K2O (P42/mnm)

This crystal was modelled from Li2O (Pnnm) by replacing Li by K.

Method
The geometry is from PBEsol (VASP, 520 eV cutoff) under symmetry constraints. Single-point runs followed with the hybrid HSE06 (Quantum ESPRESSO). Values from the machine-learned potential PET-MAD-S 1.6 and r2SCAN (VASP) follow a separate relaxation.

Computing times, on virtual CPUs of a shared Intel Xeon server
Method | k-points | One run
PBEsol (VASP) | 4×4×6 | not given
r2SCAN (VASP) | 4×4×6 | not given
OFR2 (VASP) | 4×4×6 | not given
HSE06 (Quantum ESPRESSO) | 3×3×4 | 3.4 min on 12 CPUs
ωB97X (VASP) | 3×3×4 | not given
PET-MAD-S 1.6 | n/a | under 1 s on 1 CPU
One run is the wall time to compute the 6-atom cell from scratch, at fixed geometry with those k-points, plus any analysis of its bands, orbitals and charges, which differs between methods. Semilocal runs correct the energies, forces and stresses of ωB97X (VASP) for a coarse k-mesh, and a single run's time leaves them out.

Structure
data_K2O
_symmetry_space_group_name_H-M 'P42/mnm'
_symmetry_Int_Tables_number 136
_cell_length_a 6.054
_cell_length_b 6.054
_cell_length_c 4.159
_cell_angle_alpha 90
_cell_angle_beta 90
_cell_angle_gamma 90
loop_
_atom_site_label
_atom_site_fract_x
_atom_site_fract_y
_atom_site_fract_z
K1 0.311 0.311 0
O1 0 0 0

K has 3 O at 2.64 to 2.66 Å.

Properties
Band gap (eV): PBEsol gives 0.68, HSE06 gives 1.84, r2SCAN gives 0.97
Formation energy (eV/atom): PBEsol gives −1.035, r2SCAN gives −1.120
Volume per atom (Å³): PBEsol gives 25.40, PET-MAD-S 1.6 gives 25.49, r2SCAN gives 25.72
Harmonic-mean electron mass (m_e): PBEsol gives 0.368, r2SCAN gives 0.417
Highest TO phonon at Γ (cm⁻¹): PBEsol gives 271, PET-MAD-S 1.6 gives 277, r2SCAN gives 277

In PBEsol the gap is direct; the valence edge is mainly O p; the conduction edge is mainly K s. ωB97X typically makes a semiconductor's gap 4.2 eV too wide. The hybrid ωB97X in the program VASP disagrees on the band gap, giving 6.20 eV.

Stability
At 0 K, PBEsol finds a vibration that is very soft or unstable.